Mn2AsPO8 (Amm2)

This crystal was built from MnPO4 (Cmcm; itself made from TiPO4 by substitution) by replacing 50% of the P by As in an ordered pattern.

How was it computed?
VASP relaxed the cell in PBE, with PBE PAW potentials (O, P, Mn_pv, As), a 520 eV cutoff, Gaussian smearing of 0.1 eV. A copy was also relaxed with the machine-learned potential MACE-MPA-0.

Computing times, on virtual CPUs of a shared server
Method | k-points | One run
PBE (VASP) | 7×7×5 | 3.5 min on 4 CPUs
MACE-MPA-0 | n/a | under 1 s on 1 CPU
One run is the wall time to compute the 12-atom cell from scratch, at fixed geometry with those k-points, plus any analysis of its bands, orbitals and charges, which differs between methods.

A machine-learned potential finds that this structure, once disturbed, distorts and gains at least 11 meV per atom. The density of states is a broadened average over interpolated bands, and can be 20% or more from the value at the Fermi level itself. PBE often misses the gap of magnetic compounds like this one. The formation energy's elemental references include antiferromagnetic fcc Mn and orthorhombic P. The spins were started parallel, and another order may lie lower.

What does the calculation predict?
Formation energy (eV/atom): PBE gives −1.668
Spin moment per atom (μB): PBE gives 0.67
Volume per atom (Å³): PBE gives 11.66, MACE-MPA-0 gives 12.06
Density of states within 0.4 eV of E_F (states/eV per atom): PBE gives 0.14

It has no band gap in PBE, and the states at the Fermi level are mainly Mn d and O p.

What is known of its stability?
At 0 K, MACE-MPA-0 finds it unstable against strain.

Where are the atoms?
{"space_group": "Amm2 (No. 38)", "abc_angstrom": [6.532, 5.427, 7.895], "angles": [90, 90, 90], "sites": [["O", "4c", 0.1955, 0, 0.2381], ["O", "4c", 0.2778, 0, 0.7682], ["O", "4d", 0, 0.2364, 0.4639], ["O", "4e", 0.5, 0.2399, 0.0264], ["As", "2b", 0.5, 0, 0.6544], ["P", "2a", 0, 0, 0.3478], ["Mn", "4c", 0.2444, 0, 0.0023]]}